Crystal record: MnSnO4 (Cmmm)

The starting structure is that of MnO2 (P4_2/mnm), with 1/2 of the Mn replaced by Sn in one ordered arrangement.

How was it computed?
We optimised the atoms and lattice with plane-wave LDA in VASP, keeping the symmetry. We then ran r2SCAN (VASP) and RPBE (GPAW) on the result. For comparison we relaxed it with the machine-learned potential MACE-MPA-0.

Computing times, on virtual CPUs of a shared server
Method | k-points | One run
LDA (VASP) | 8×8×12 | not given
RPBE (GPAW) | 8×8×12 | 2.1 min on 8 CPUs
r2SCAN (VASP) | 8×8×12 | not given
MACE-MPA-0 | n/a | under 1 s on 1 CPU
One run is the wall time to compute the 6-atom cell from scratch, at fixed geometry with those k-points, plus any analysis of its bands, orbitals and charges, which differs between methods.

The formation energy's elemental references include antiferromagnetic fcc Mn. Bulk MnSnO4 was computed with parallel spins. At its relaxed geometry under LDA, the lower of two antiparallel starts ends within 15 meV per magnetic atom, so the true order is left open.

What does the calculation predict?
Band gap (eV): LDA gives 0.00, r2SCAN gives 0.78, RPBE gives 0.28
Formation energy (eV/atom): LDA gives −1.938
Spin moment per atom (μB): LDA gives 0.50, r2SCAN gives 0.50, RPBE gives 0.50
Volume per atom (Å³): LDA gives 10.41, MACE-MPA-0 gives 11.17
Bulk modulus (GPa): MACE-MPA-0 gives 165

It has no band gap in LDA.

What is known of its stability?
At 0 K, MACE-MPA-0 finds no imaginary vibration in a supercell of 48 atoms.

Where are the atoms?
Orthorhombic, Cmmm (No. 65), with a = 6.380 Å, b = 6.467 Å, c = 3.028 Å
O 4g (0.291, 0, 0), 4j (0, 0.180, 1/2)
Mn 2a (0, 0, 0)
Sn 2c (0, 1/2, 1/2)

Mn has 6 O at 1.86 to 1.91 Å; Sn has 6 O at 2.02 to 2.07 Å.